Relaxed structures from a DFT study of B on O's site in SnO (P4/nmm)

They can include metastable forms and reference structures, such as a clean host or a free molecule. Learned potentials proposed many of the starting structures, and made any amorphous part.

A periodic cell (BO49Sn50, charge -1), relaxed in r2SCAN+rVV10:
100
Lattice="0 -11.3837 4.7668 -7.5891 3.7946 9.5336 -11.3837 3.7946 -4.7668" pbc="T T T"
Sn -8.537 -0.987 -1.15
Sn -12.402 -0.923 -1.158
Sn -8.544 2.823 -1.183
Sn -12.336 2.862 -1.162
O -10.592 -4.526 -0.006
O -12.454 -2.731 0.03
O -4.638 -2.743 -0.029
O -10.456 -0.959 -0.039
O -6.614 -0.945 -0.04
O -2.766 -0.897 0.042
O -12.359 0.937 0.017
O -8.543 0.922 -0.025
O -4.715 0.95 0.043
O -10.439 2.825 -0.006
O -14.229 2.865 0.015
O -8.522 -2.832 0.113
Sn -6.603 -6.666 1.054
Sn -10.483 -6.623 1.059
Sn -10.444 0.93 1.134
Sn -6.643 0.932 1.144
Sn -2.785 0.99 1.141
Sn -2.851 -2.855 1.166
Sn -10.509 -2.784 1.182
Sn -6.561 -2.789 1.175
Sn -14.27 0.968 1.152
Sn -14.229 4.769 1.179
Sn -4.767 -8.543 3.59
Sn -0.975 -8.441 3.586
Sn -12.31 -4.754 3.587
Sn -8.536 -4.724 3.607
Sn -4.797 -4.729 3.581
Sn -8.528 -0.956 3.61
Sn -12.351 -0.942 3.627
Sn -4.741 -0.92 3.616
Sn -12.307 2.799 3.628
Sn -8.518 2.808 3.601
Sn -16.141 2.868 3.651
O -0.915 -10.383 4.659
O -4.775 -6.652 4.727
O -8.535 -6.645 4.732
O -14.222 -4.757 4.744
O -4.774 -2.805 4.745
O -6.651 -8.563 4.764
O -2.852 -8.514 4.752
O -12.322 -6.636 4.762
O -10.431 -4.738 4.769
O -6.646 -4.731 4.791
O -2.944 -4.698 4.767
O -12.348 -2.841 4.764
O -8.534 -2.839 4.788
O -10.44 -0.956 4.754
O -14.249 -0.943 4.79
O -6.635 -0.935 4.773
O -12.334 0.943 4.803
O -8.515 0.919 4.761
O -16.133 0.964 4.783
O -4.745 0.955 4.803
O -14.232 2.837 4.764
O -10.374 2.785 4.763
O -6.646 2.828 4.776
O -12.236 4.617 4.794
O -18.214 6.464 4.807
O -16.156 4.725 4.886
Sn -10.425 -6.65 5.906
Sn -6.657 -6.651 5.903
Sn -2.912 -6.61 5.915
Sn -14.233 -2.864 5.927
Sn -10.452 -2.846 5.927
Sn -6.636 -2.822 5.93
Sn -10.409 0.921 5.929
Sn -14.249 0.938 5.958
Sn -6.636 0.952 5.956
Sn -18.116 4.685 5.954
Sn -14.173 4.679 5.962
Sn -4.747 -8.552 8.383
Sn -12.318 -4.849 8.358
Sn -8.547 -4.731 8.397
Sn -4.749 -4.729 8.394
Sn -8.589 -1.015 8.395
Sn -12.325 -0.909 8.351
Sn -8.555 2.8 8.359
Sn -12.266 2.889 8.381
Sn -16.142 -4.826 8.486
Sn -16.121 -0.871 8.486
O -12.382 -2.897 9.418
O -4.751 -6.652 9.529
O -8.523 -6.646 9.497
O -14.083 -4.961 9.534
O -10.454 -4.77 9.538
O -6.646 -4.73 9.543
B -16.135 -2.847 9.508
O -6.67 -0.973 9.535
O -8.647 0.83 9.511
O -8.58 -2.864 9.598
O -10.517 -1.01 9.557
O -14.051 -0.775 9.567
Sn -10.39 -6.687 10.693
Sn -6.642 -6.648 10.692
Sn -10.523 -2.88 10.684
Sn -6.641 -2.862 10.729

A periodic cell (BO49Sn50, atomic moments summing to 0.6 μB), relaxed in r2SCAN+rVV10:
100
Lattice="0 -11.3837 4.7668 -7.5891 3.7946 9.5336 -11.3837 3.7946 -4.7668" pbc="T T T"
Sn -12.397 -0.892 -1.181
Sn -8.563 -0.932 -1.183
Sn -12.336 2.861 -1.15
Sn -8.567 2.855 -1.126
O -10.697 -4.646 -0.166
O -8.593 -2.907 -0.147
O -4.959 -3.022 0.041
O -12.473 -2.765 -0.039
O -2.943 -1.057 -0.027
O -10.458 -0.957 -0.044
O -6.716 -0.975 0.036
O -4.767 0.888 0.017
O -12.339 0.964 0.029
O -8.561 0.958 -0.01
O -14.24 2.849 -0.006
O -10.453 2.856 0.031
Sn -10.299 -6.491 1.113
Sn -6.819 -2.925 1.141
Sn -10.536 -2.827 1.061
Sn -2.847 -2.851 1.163
Sn -10.452 0.941 1.156
Sn -6.666 0.921 1.166
Sn -2.869 0.86 1.183
Sn -14.254 0.983 1.171
Sn -14.246 4.762 1.16
Sn -6.4 -6.91 1.448
Sn -1.178 -8.554 3.599
Sn -12.329 -4.747 3.611
Sn -4.781 -4.71 3.629
Sn -4.766 -0.954 3.625
Sn -12.337 -0.94 3.585
Sn -8.517 -0.94 3.617
Sn -12.3 2.79 3.587
Sn -8.527 2.808 3.602
Sn -16.13 2.916 3.604
Sn -4.743 -8.582 3.682
Sn -8.535 -4.744 3.652
O -14.265 -0.926 4.7
O -10.425 -0.946 4.731
O -14.216 2.815 4.727
O -10.4 2.768 4.75
O -12.239 4.636 4.74
O -17.87 6.816 4.747
O -1.037 -10.476 4.772
O -6.636 -8.552 4.778
O -12.345 -6.627 4.771
O -8.543 -6.65 4.817
O -4.75 -6.627 4.763
O -14.239 -4.727 4.758
O -10.446 -4.73 4.792
O -6.65 -4.739 4.822
O -2.907 -4.668 4.77
O -12.337 -2.82 4.756
O -8.539 -2.837 4.771
O -4.793 -2.811 4.809
O -6.649 -0.932 4.797
O -12.333 0.918 4.767
O -8.51 0.938 4.783
O -4.738 0.947 4.756
O -16.187 0.987 4.753
O -6.628 2.85 4.758
O -16.047 4.793 4.784
O -2.906 -8.554 4.905
Sn -10.454 -6.639 5.95
Sn -6.638 -6.645 5.946
Sn -2.898 -6.572 5.946
Sn -14.245 -2.819 5.884
Sn -10.443 -2.819 5.909
Sn -14.267 0.922 5.891
Sn -10.431 0.921 5.91
Sn -6.618 0.972 5.94
Sn -14.164 4.631 5.936
Sn -17.936 4.851 5.912
Sn -6.663 -2.824 5.958
Sn -16.582 -0.801 8.013
Sn -8.495 -0.833 8.34
Sn -4.743 -8.534 8.364
Sn -12.227 -4.795 8.424
Sn -8.567 -4.746 8.36
Sn -4.795 -4.704 8.353
Sn -12.32 -1.019 8.402
Sn -12.414 2.763 8.405
Sn -8.495 2.887 8.403
Sn -15.901 -4.542 8.485
O -8.57 -2.787 9.405
O -8.545 -6.679 9.524
O -4.779 -6.612 9.5
O -6.711 -4.72 9.505
B -15.639 -2.229 9.489
O -6.633 -0.853 9.515
O -10.395 -0.844 9.463
O -10.399 -4.766 9.623
O -12.243 -2.829 9.602
O -8.462 1.065 9.59
O -13.983 -4.866 9.668
O -14.498 -1.349 9.754
Sn -6.658 -6.626 10.641
Sn -6.694 -2.776 10.645
Sn -10.413 -6.725 10.709
Sn -10.349 -2.794 10.678

A periodic cell (BO49Sn50, charge +2, atomic moments summing to 0.7 μB), relaxed in r2SCAN+rVV10:
100
Lattice="0 -11.3837 4.7668 -7.5891 3.7946 9.5336 -11.3837 3.7946 -4.7668" pbc="T T T"
Sn -12.349 -0.911 -1.174
Sn -8.543 -0.804 -1.178
Sn -12.322 2.878 -1.145
Sn -8.53 2.868 -1.091
O -10.456 -4.69 -0.182
O -8.518 -2.772 -0.165
O -4.97 -3.02 0.005
O -12.351 -2.822 -0.033
O -2.919 -1.048 0.018
O -10.436 -0.919 -0.034
O -12.338 0.979 -0.005
O -14.237 2.872 -0.012
O -10.443 2.869 0.019
O -6.645 -0.883 0.068
O -4.709 0.931 0.056
O -8.538 1 0.053
Sn -10.427 -6.615 1.098
Sn -10.457 -2.816 1.082
Sn -14.242 4.775 1.137
Sn -2.854 -2.887 1.166
Sn -6.753 -2.713 1.168
Sn -2.833 0.897 1.208
Sn -14.229 0.972 1.152
Sn -10.461 0.965 1.17
Sn -6.621 0.996 1.226
Sn -6.262 -7.026 1.615
Sn -1.04 -8.545 3.593
Sn -12.313 -4.737 3.614
Sn -12.322 -0.959 3.575
Sn -8.493 -0.932 3.645
Sn -4.758 -0.95 3.637
Sn -12.276 2.811 3.59
Sn -8.544 2.825 3.622
Sn -16.098 2.883 3.581
Sn -4.681 -8.577 3.721
Sn -4.753 -4.754 3.657
Sn -8.515 -4.743 3.65
O -14.225 -4.727 4.74
O -10.406 -0.953 4.725
O -14.246 -0.94 4.705
O -16.149 0.982 4.718
O -4.737 0.966 4.739
O -14.193 2.82 4.726
O -6.637 2.856 4.732
O -12.25 4.681 4.745
O -0.97 -10.47 4.765
O -6.597 -8.546 4.803
O -8.525 -6.651 4.82
O -4.704 -6.656 4.817
O -12.337 -6.62 4.779
O -6.622 -4.757 4.825
O -10.425 -4.726 4.786
O -2.848 -4.716 4.766
O -12.325 -2.831 4.762
O -8.506 -2.837 4.779
O -4.755 -2.838 4.782
O -6.617 -0.921 4.829
O -12.32 0.914 4.751
O -8.51 0.94 4.81
O -10.413 2.789 4.803
O -16.057 4.763 4.809
O -18.002 6.645 4.774
O -2.821 -8.549 4.876
Sn -10.439 -6.627 5.949
Sn -14.246 -2.831 5.889
Sn -10.426 -2.824 5.904
Sn -14.231 0.923 5.859
Sn -10.434 0.915 5.919
Sn -6.602 0.996 5.931
Sn -18.008 4.757 5.943
Sn -6.617 -6.641 5.97
Sn -2.823 -6.602 5.959
Sn -6.63 -2.838 5.961
Sn -14.145 4.611 5.963
Sn -16.447 -0.546 7.957
Sn -4.735 -8.521 8.343
Sn -4.766 -4.729 8.338
Sn -8.502 -0.866 8.319
Sn -12.293 -4.766 8.439
Sn -8.561 -4.747 8.371
Sn -12.264 -1.005 8.359
Sn -12.365 2.823 8.406
Sn -8.549 2.823 8.395
Sn -16.045 -4.727 8.538
O -15.079 -1.475 9.271
O -8.539 -2.782 9.449
O -10.412 -0.896 9.437
O -8.566 -6.642 9.531
O -4.765 -6.625 9.49
O -6.674 -4.721 9.517
O -6.62 -0.881 9.488
O -10.443 -4.693 9.599
O -8.525 0.971 9.588
O -14.052 -4.844 9.729
O -12.354 -2.734 9.685
B -15.62 -2.51 9.871
Sn -6.639 -6.633 10.648
Sn -6.679 -2.766 10.581
Sn -10.418 -6.67 10.718
Sn -10.359 -2.786 10.694

A periodic cell (BO49Sn50, charge +2, atomic moments summing to 0.7 μB), relaxed in r2SCAN+rVV10:
100
Lattice="0 -11.3837 4.7668 -7.5891 3.7946 9.5336 -11.3837 3.7946 -4.7668" pbc="T T T"
Sn -12.354 -0.927 -1.177
Sn -8.551 -0.899 -1.174
Sn -12.308 2.853 -1.14
Sn -8.55 2.877 -1.106
O -10.587 -4.687 -0.186
O -8.51 -2.918 -0.146
O -4.97 -3.056 0.024
O -12.412 -2.815 -0.032
O -2.952 -1.074 -0.005
O -10.422 -0.989 -0.029
O -12.312 0.952 0.003
O -8.559 0.967 0
O -14.225 2.837 -0.031
O -10.449 2.858 0.048
O -6.692 -0.942 0.081
O -4.753 0.89 0.057
Sn -10.449 -6.631 1.009
Sn -10.493 -2.863 1.088
Sn -14.242 4.743 1.148
Sn -2.84 -2.888 1.176
Sn -6.769 -2.792 1.181
Sn -10.446 0.937 1.168
Sn -2.871 0.851 1.22
Sn -14.225 0.968 1.157
Sn -6.673 0.971 1.202
Sn -6.207 -6.935 1.602
Sn -1.128 -8.549 3.596
Sn -12.327 -4.763 3.625
Sn -12.331 -0.962 3.577
Sn -8.521 -0.954 3.642
Sn -4.772 -0.964 3.637
Sn -12.329 2.818 3.609
Sn -8.566 2.821 3.623
Sn -16.096 2.873 3.586
Sn -4.688 -8.609 3.732
Sn -8.533 -4.777 3.66
Sn -4.759 -4.737 3.667
O -14.258 -0.951 4.693
O -10.424 -0.966 4.736
O -16.175 0.966 4.726
O -6.642 2.842 4.742
O -17.986 6.639 4.703
O -1.005 -10.516 4.775
O -6.617 -8.549 4.78
O -4.71 -6.653 4.805
O -12.344 -6.643 4.782
O -6.635 -4.763 4.826
O -14.232 -4.741 4.76
O -10.448 -4.748 4.794
O -2.861 -4.698 4.764
O -8.531 -2.862 4.783
O -12.336 -2.848 4.753
O -4.775 -2.834 4.804
O -6.651 -0.932 4.816
O -12.343 0.903 4.756
O -8.548 0.942 4.798
O -4.742 0.934 4.763
O -14.217 2.807 4.774
O -10.462 2.806 4.791
O -12.332 4.724 4.764
O -16.05 4.764 4.784
O -2.851 -8.585 4.916
O -8.541 -6.659 4.857
Sn -14.244 -2.836 5.883
Sn -10.443 -2.845 5.904
Sn -14.26 0.9 5.877
Sn -10.461 0.914 5.911
Sn -6.627 0.976 5.933
Sn -17.99 4.77 5.92
Sn -6.619 -6.652 5.968
Sn -10.46 -6.642 5.973
Sn -2.852 -6.591 5.965
Sn -6.655 -2.845 5.964
Sn -14.198 4.671 5.966
Sn -16.566 -0.625 7.915
Sn -4.781 -4.744 8.33
Sn -8.493 -0.869 8.306
Sn -4.742 -8.547 8.36
Sn -8.571 -4.777 8.352
Sn -16.049 -4.724 8.437
Sn -12.215 -1.019 8.372
Sn -12.409 2.782 8.411
Sn -8.579 2.8 8.365
Sn -12.306 -4.744 8.455
B -15.76 -2.339 9.206
O -8.54 -2.804 9.407
O -4.774 -6.636 9.498
O -6.695 -4.736 9.494
O -10.376 -0.884 9.454
O -6.623 -0.886 9.483
O -8.565 -6.672 9.552
O -10.421 -4.74 9.6
O -8.512 0.986 9.581
O -14.133 -4.718 9.737
O -12.242 -2.779 9.702
O -14.748 -1.776 9.825
Sn -6.659 -6.645 10.637
Sn -6.687 -2.792 10.58
Sn -10.449 -6.679 10.719
Sn -10.297 -2.814 10.704

A periodic cell (BO23Sn24, charge +2, atomic moments summing to 0.7 μB), relaxed in r2SCAN+rVV10:
48
Lattice="7.5891 -3.7946 4.7668 3.7946 7.5891 -4.7668 -3.7946 7.5891 4.7668" pbc="T T T"
Sn 4.225 8.254 -3.201
Sn 3.203 3.13 -1.531
Sn 6.536 6.723 -1.137
Sn 2.851 10.46 -1.145
Sn 2.714 6.604 -1.036
O 4.895 2.968 -0.181
B 2.612 1.413 -0.135
O 0.95 10.491 -0.053
O 2.753 4.634 -0.007
O 6.675 4.845 -0.045
O 4.638 6.607 0.02
O 2.766 8.549 0.016
O 8.567 2.895 0.066
O 6.574 8.531 0.142
O 4.693 10.447 0.053
O 0.83 14.27 0.15
O 0.905 6.631 0.217
O 1.594 1.984 0.471
Sn 4.825 0.981 1.011
Sn 4.766 4.718 1.125
Sn 0.912 8.618 1.144
Sn 0.95 12.323 1.12
Sn 8.444 4.824 1.153
Sn 4.666 8.543 1.21
Sn 0.999 4.76 1.288
Sn 6.467 -0.968 3.529
Sn 2.992 10.485 3.55
Sn 6.711 2.762 3.642
Sn 2.898 6.605 3.584
Sn 6.628 6.661 3.574
Sn 6.62 10.441 3.633
Sn 2.847 2.773 3.66
Sn -0.957 6.699 3.704
O 4.686 -0.84 4.675
O 6.677 4.748 4.68
O 1.015 6.626 4.734
O 4.752 6.622 4.746
O 2.896 8.554 4.687
O 6.573 -2.722 4.803
O 6.9 0.692 4.785
O 4.87 2.7 4.763
O 2.897 4.668 4.757
O -0.963 4.803 4.772
O 6.633 8.543 4.752
Sn 4.789 4.715 5.877
Sn 0.984 4.752 5.911
Sn 4.756 8.516 5.918
Sn 4.766 0.917 5.962

A periodic cell (BO23Sn24, charge +3), relaxed in HSE06:
48
Lattice="7.5891 -3.7946 4.7668 3.7946 7.5891 -4.7668 -3.7946 7.5891 4.7668" pbc="T T T"
Sn 2.546 3.238 -1.576
Sn 2.827 6.79 -1.205
Sn 2.813 10.37 -1.197
Sn 6.594 6.591 -1.1
O 3.901 2.364 -0.151
O 0.95 2.915 -0.198
O 2.886 4.85 -0.211
O 0.881 6.614 -0.089
O 0.887 10.422 -0.065
O 6.394 4.571 -0.015
O 10.467 4.729 0.05
O 8.456 6.479 0.042
O 4.732 6.729 0.034
O 2.8 8.555 0.046
O 2.878 12.246 -0.045
B 3.344 1.391 0.477
Sn 0.942 4.76 1.047
Sn 8.478 4.642 1.146
Sn 4.619 4.905 1.133
Sn 0.865 8.539 1.106
Sn 4.765 8.594 1.131
Sn 0.955 12.286 1.09
Sn 0.948 0.913 1.188
Sn 5.175 0.462 1.595
Sn 2.938 2.773 3.587
Sn 6.569 2.793 3.617
Sn 6.604 6.643 3.58
Sn 2.866 10.367 3.576
Sn 6.73 10.453 3.561
Sn 2.865 6.601 3.655
Sn 6.578 -1.03 3.758
Sn -0.865 6.574 3.759
O 0.993 2.779 4.624
O 4.745 10.464 4.591
O 2.917 4.679 4.713
O 6.561 4.731 4.652
O 6.672 8.595 4.697
O 6.582 0.83 4.809
O 2.906 0.904 4.777
O -2.754 6.656 4.814
O 4.728 6.726 4.776
O 4.781 2.794 4.859
O 1.051 6.494 4.945
O 2.807 8.585 4.911
Sn 4.807 8.643 5.81
Sn 1.01 4.536 5.877
Sn 4.757 4.739 5.886
Sn 4.72 0.912 5.967

A periodic cell (BO23Sn24, charge +2, net moment 1 μB), relaxed in HSE06:
48
Lattice="7.5891 -3.7946 4.7668 3.7946 7.5891 -4.7668 -3.7946 7.5891 4.7668" pbc="T T T"
Sn 2.514 3.272 -1.56
Sn 2.825 6.786 -1.195
Sn 2.821 10.397 -1.186
Sn 6.605 6.593 -1.092
O 3.894 2.31 -0.32
O 0.961 2.921 -0.166
O 2.882 4.849 -0.164
O 0.869 6.619 -0.069
O 0.875 10.449 -0.064
O 6.363 4.574 -0.013
O 8.459 6.465 0.042
O 4.732 6.741 0.045
O 2.789 8.567 0.043
O 2.889 12.255 -0.011
O 10.491 4.694 0.111
B 3.37 1.269 0.279
Sn 1.028 0.926 1.123
Sn 0.912 4.755 1.066
Sn 0.858 8.546 1.104
Sn 4.764 8.604 1.137
Sn 0.949 12.302 1.101
Sn 8.509 4.645 1.159
Sn 4.623 4.917 1.156
Sn 5.11 0.526 1.56
Sn 2.956 2.777 3.609
Sn 6.576 2.788 3.602
Sn 6.577 6.669 3.607
Sn 2.844 10.393 3.551
Sn 6.718 10.457 3.589
Sn 6.59 -1.076 3.692
Sn 2.867 6.578 3.685
Sn -0.847 6.596 3.774
O 0.999 2.782 4.632
O 4.719 10.498 4.587
O 6.564 4.758 4.656
O 6.628 8.607 4.732
O 6.585 0.81 4.767
O 2.916 0.906 4.796
O 2.955 4.643 4.754
O -2.759 6.62 4.788
O 4.698 6.73 4.822
O 4.816 2.777 4.87
O 2.769 8.624 4.85
O 1.111 6.453 4.965
Sn 4.736 8.67 5.83
Sn 1.02 4.538 5.917
Sn 4.783 4.719 5.921
Sn 4.755 0.897 5.955

A periodic cell (BO23Sn24, charge +1, net moment 2 μB), relaxed in HSE06:
48
Lattice="7.5891 -3.7946 4.7668 3.7946 7.5891 -4.7668 -3.7946 7.5891 4.7668" pbc="T T T"
Sn 4.241 8.243 -3.271
Sn 3.239 3.099 -1.437
Sn 2.727 6.596 -1.052
Sn 6.571 6.731 -1.14
Sn 2.841 10.481 -1.128
B 2.712 1.247 -0.123
O 4.943 3.053 -0.148
O 0.938 10.5 -0.051
O 2.757 4.647 0.007
O 10.336 4.85 0.033
O 6.713 4.901 -0.019
O 4.636 6.614 -0.005
O 2.772 8.558 -0.01
O 4.693 10.458 0.044
O 8.536 2.899 0.108
O 6.562 8.537 0.108
O 0.76 14.223 0.133
O 0.929 6.655 0.203
O 1.617 1.87 0.342
Sn 4.808 0.952 1.052
Sn 4.78 4.768 1.127
Sn 0.926 8.621 1.132
Sn 0.932 12.33 1.115
Sn 8.471 4.852 1.156
Sn 4.667 8.549 1.174
Sn 0.992 4.818 1.303
Sn 6.506 -0.928 3.518
Sn 2.886 6.609 3.597
Sn -0.913 6.673 3.64
Sn 6.598 6.656 3.608
Sn 2.992 10.502 3.582
Sn 2.833 2.782 3.651
Sn 6.71 2.777 3.651
Sn 6.574 10.417 3.668
O 4.722 -0.808 4.654
O 4.863 2.702 4.747
O 6.662 4.76 4.718
O 1.034 6.598 4.725
O 2.868 8.557 4.652
O 6.903 0.733 4.801
O 2.9 4.645 4.759
O -0.969 4.809 4.802
O 4.707 6.603 4.776
O 6.568 8.51 4.78
Sn 4.78 0.928 5.942
Sn 4.774 4.703 5.893
Sn 0.976 4.757 5.899
Sn 4.698 8.511 5.927

A periodic cell (BO23Sn24, net moment 1 μB), relaxed in HSE06:
48
Lattice="7.5891 -3.7946 4.7668 3.7946 7.5891 -4.7668 -3.7946 7.5891 4.7668" pbc="T T T"
Sn 2.421 3.023 -1.501
Sn 2.842 6.704 -1.154
Sn 2.833 10.463 -1.147
Sn 6.544 6.577 -1.029
B 3.374 1.598 -0.057
O 0.754 2.991 -0.141
O 2.838 4.748 -0.144
O 0.903 6.62 -0.038
O 2.81 8.58 0.031
O 0.905 10.479 0.019
O 2.882 12.301 0.019
O 6.384 4.574 0.053
O 10.447 4.732 0.148
O 8.412 6.497 0.109
O 4.693 6.684 0.108
O 6.658 8.52 0.061
O 4.468 2.493 0.26
Sn 1.152 1.124 1.142
Sn 0.87 4.782 1.096
Sn 0.916 8.572 1.137
Sn 1.024 12.415 1.135
Sn 8.497 4.635 1.19
Sn 4.556 4.691 1.162
Sn 4.727 8.577 1.168
Sn 4.899 0.665 1.46
Sn 6.563 2.837 3.638
Sn 6.459 -1.012 3.702
Sn 2.918 2.824 3.67
Sn 2.889 6.621 3.718
Sn 6.642 6.7 3.653
Sn 2.756 10.349 3.663
Sn 6.736 10.556 3.661
Sn -0.733 6.856 3.751
O 4.704 10.498 4.613
O 0.979 2.83 4.707
O 6.601 4.773 4.74
O 6.491 0.923 4.803
O 2.96 4.704 4.817
O 4.776 6.743 4.809
O -2.628 6.829 4.819
O 6.708 8.702 4.78
O 4.758 2.848 4.915
O 2.828 8.52 4.88
O 1.108 6.458 4.959
Sn 4.782 4.766 5.948
Sn 4.793 8.65 5.906
Sn 4.705 0.96 6.016
Sn 0.955 4.603 5.962

A periodic cell (BO23Sn24, charge -1), relaxed in HSE06:
48
Lattice="7.5891 -3.7946 4.7668 3.7946 7.5891 -4.7668 -3.7946 7.5891 4.7668" pbc="T T T"
Sn 2.862 6.595 -1.168
Sn 2.863 10.47 -1.168
Sn 2.825 2.893 -1.055
Sn 6.699 6.696 -1.117
O 4.963 3.015 -0.057
O 2.839 8.522 -0.093
O 0.734 3.028 -0.012
O 6.806 4.86 0.007
O 0.96 6.634 -0.027
O 4.756 6.614 -0.031
O 4.699 10.429 0.014
O 0.958 10.454 -0.022
O 0.736 14.05 0.014
B 2.834 0.968 0.068
O 8.544 2.83 0.097
O 2.863 4.705 0.087
O 6.636 8.566 0.059
Sn 4.849 0.958 1.001
Sn 0.836 0.96 1.066
Sn 4.819 4.757 1.132
Sn 8.628 4.786 1.149
Sn 0.982 8.537 1.116
Sn 4.705 8.532 1.128
Sn 0.877 4.797 1.154
Sn 0.882 12.281 1.179
Sn 6.578 -0.843 3.584
Sn 2.826 2.814 3.617
Sn 6.629 2.87 3.586
Sn 2.859 6.545 3.569
Sn 6.611 6.61 3.637
Sn 6.568 10.35 3.633
Sn 2.945 10.509 3.598
Sn -0.965 6.618 3.764
O 6.616 -2.844 4.625
O 2.871 8.522 4.62
O 4.746 2.866 4.718
O 4.815 -0.841 4.835
O 6.586 1.088 4.755
O 2.872 4.62 4.761
O 6.668 4.741 4.785
O -0.932 4.791 4.839
O 1.13 6.511 4.766
O 4.68 6.542 4.757
O 6.516 8.409 4.814
Sn 4.779 1.039 5.948
Sn 0.994 4.733 5.931
Sn 4.729 4.699 5.915
Sn 4.677 8.46 5.925

A periodic cell (BO23Sn24, charge -2, net moment 1 μB), relaxed in HSE06:
48
Lattice="7.5891 -3.7946 4.7668 3.7946 7.5891 -4.7668 -3.7946 7.5891 4.7668" pbc="T T T"
Sn 2.83 6.606 -1.171
Sn 2.869 10.502 -1.168
Sn 2.823 2.874 -1.097
Sn 6.7 6.699 -1.139
O 4.949 3.055 -0.097
O 4.725 6.624 -0.064
O 2.826 8.556 -0.1
O 0.759 14.005 -0.075
B 2.844 0.96 0.038
O 0.736 2.989 0.045
O 6.795 4.902 0.022
O 0.971 6.681 0.027
O 6.631 8.544 0.041
O 4.719 10.422 0.004
O 0.943 10.491 -0.034
O 8.523 2.87 0.094
O 2.832 4.723 0.077
Sn 4.824 0.965 1.037
Sn 0.877 0.984 1.084
Sn 4.795 4.771 1.11
Sn 8.645 4.807 1.13
Sn 4.702 8.535 1.109
Sn 0.986 8.573 1.13
Sn 0.901 4.791 1.178
Sn 0.895 12.308 1.167
Sn 6.632 -0.865 3.565
Sn 2.832 2.8 3.6
Sn 6.653 2.889 3.593
Sn 2.854 6.573 3.572
Sn 6.554 10.349 3.62
Sn 2.937 10.523 3.584
Sn -0.991 6.631 3.696
Sn 6.582 6.632 3.664
O 6.625 -2.877 4.612
O 2.878 8.559 4.568
O 6.633 1.095 4.739
O 4.756 2.85 4.705
O 2.879 4.598 4.735
O 4.849 -0.843 4.778
O 6.652 4.779 4.828
O 1.176 6.524 4.802
O 4.646 6.548 4.788
O 6.469 8.431 4.833
O -0.902 4.784 4.859
Sn 4.808 1.024 5.926
Sn 1.004 4.743 5.926
Sn 4.71 4.69 5.919
Sn 4.63 8.494 5.934

A periodic cell (BO23Sn24, charge -3), relaxed in HSE06:
48
Lattice="7.5891 -3.7946 4.7668 3.7946 7.5891 -4.7668 -3.7946 7.5891 4.7668" pbc="T T T"
Sn 2.816 6.596 -1.17
Sn 2.87 10.52 -1.16
Sn 2.782 2.821 -1.138
Sn 6.698 6.696 -1.142
O 4.953 3.049 -0.096
O 4.7 6.616 -0.07
O 2.818 8.571 -0.099
O 0.757 13.972 -0.118
B 2.852 0.928 0.017
O 6.783 4.927 0.037
O 6.611 8.523 0.041
O 4.722 10.418 0.011
O 0.931 10.499 -0.034
O 0.758 2.946 0.102
O 8.505 2.891 0.109
O 2.819 4.717 0.07
O 0.988 6.693 0.074
O 2.898 12.354 0.117
Sn 0.939 0.971 1.143
Sn 4.776 0.964 1.096
Sn 4.771 4.758 1.098
Sn 8.651 4.818 1.124
Sn 4.695 8.528 1.106
Sn 0.991 8.58 1.142
Sn 0.935 4.771 1.21
Sn 0.908 12.32 1.163
Sn 6.683 -0.904 3.574
Sn 2.833 2.776 3.61
Sn 6.67 2.87 3.608
Sn -1.021 6.648 3.614
Sn 2.852 6.585 3.584
Sn 6.536 10.347 3.628
Sn 2.93 10.506 3.591
Sn 6.561 6.631 3.691
O 2.906 8.557 4.535
O 6.62 -2.897 4.622
O 4.869 -0.851 4.737
O 4.767 2.816 4.71
O 2.891 4.562 4.742
O 6.676 1.076 4.756
O 1.204 6.512 4.821
O 4.626 6.529 4.821
O 6.433 8.432 4.847
O 6.645 4.787 4.864
Sn 4.84 0.998 5.938
Sn 0.998 4.748 5.929
Sn 4.705 4.668 5.933
Sn 4.598 8.493 5.955

A periodic cell (BO23Sn24, charge +2, net moment 1 μB), relaxed in DD-RSH-CAM:
48
Lattice="7.5891 -3.7946 4.7668 3.7946 7.5891 -4.7668 -3.7946 7.5891 4.7668" pbc="T T T"
Sn 2.51 3.29 -1.539
Sn 2.826 6.788 -1.185
Sn 2.821 10.397 -1.161
Sn 6.616 6.595 -1.076
O 3.833 2.309 -0.276
O 0.94 2.98 -0.175
O 2.889 4.871 -0.171
O 0.868 6.625 -0.072
O 0.874 10.447 -0.056
O 6.381 4.596 -0.029
O 8.478 6.479 0.039
O 4.741 6.744 0.039
O 2.788 8.563 0.04
O 2.891 12.252 0.009
O 1.015 14.182 0.033
O 10.499 4.71 0.091
B 3.335 1.246 0.272
Sn 0.899 4.769 1.049
Sn 1.004 0.908 1.118
Sn 8.534 4.66 1.139
Sn 4.633 4.919 1.128
Sn 0.864 8.546 1.095
Sn 4.767 8.594 1.121
Sn 0.933 12.288 1.097
Sn 5.119 0.51 1.509
Sn 2.951 2.774 3.621
Sn 6.578 2.804 3.611
Sn 6.574 6.662 3.632
Sn 2.873 10.408 3.557
Sn 6.721 10.443 3.608
Sn 6.59 -1.043 3.706
Sn 2.88 6.552 3.691
Sn -0.857 6.571 3.803
O 0.996 2.775 4.642
O 4.73 10.503 4.596
O 2.962 4.624 4.75
O 6.566 4.76 4.672
O 6.612 8.591 4.736
O 6.572 0.838 4.766
O 2.92 0.905 4.797
O 4.694 6.713 4.825
O 2.784 8.62 4.828
O 4.812 2.782 4.854
O 1.152 6.425 4.967
Sn 4.728 8.658 5.818
Sn 4.758 0.914 5.935
Sn 1.031 4.527 5.908
Sn 4.781 4.709 5.91
